Computed properties of Ga4Al2P3As3 (P-4m2)

The starting structure is that of GaAs (F-43m), with 1/3 of the Ga replaced by Al and 1/2 of the As replaced by P in one ordered arrangement.

Structure relaxed by PBE in the program VASP. Also run on that structure: the hybrid HSE06@PBE (GPAW). Relaxed separately: the machine-learned potential SevenNet-0.

Computing times, on virtual CPUs of a shared server
Method | k-points | One run
PBE (VASP) | 7×7×2 | not given
r2SCAN (GPAW) | 7×7×2 | 2.7 min on 2 CPUs
HSE06@PBE (GPAW) | 4×4×1 | 52 s on 2 CPUs
SevenNet-0 | n/a | under 1 s on 1 CPU
One run is the wall time to compute the 12-atom cell from scratch, at fixed geometry with those k-points, plus any analysis of its bands, orbitals and charges, which differs between methods.

The formation energy's elemental references include orthorhombic P.

{"space_group": "P-4m2 (No. 115)", "abc_angstrom": [3.977, 3.977, 16.857], "angles": [90, 90, 90], "sites": [["Al", "2g", 0, 0.5, 0.247], ["P", "2f", 0.5, 0.5, 0.1673], ["P", "1c", 0.5, 0.5, 0.5], ["Ga", "2g", 0.5, 0, 0.0865], ["Ga", "2g", 0.5, 0, 0.4197], ["As", "1a", 0, 0, 0], ["As", "2e", 0, 0, 0.3329]]}

At 0 K, SevenNet-0 finds no imaginary vibration in a supercell of 48 atoms.

Property | Method and value
Band gap (eV) | PBE gives 1.18, HSE06@PBE gives 1.92
Formation energy (eV/atom) | PBE gives −0.432, SevenNet-0 gives −0.456
Volume per atom (Å³) | PBE gives 22.21, SevenNet-0 gives 22.15
Bulk modulus (GPa) | SevenNet-0 gives 72
Harmonic-mean electron mass (m_e) | PBE gives 0.095
Harmonic-mean hole mass (m_e) | PBE gives 0.18

In PBE the gap is direct; the valence edge is mainly As p and P p; the conduction edge is mainly Ga s and P s. Local-orbital LDA in the program CP2K disagrees on the harmonic-mean electron mass, giving 0.324 m_e.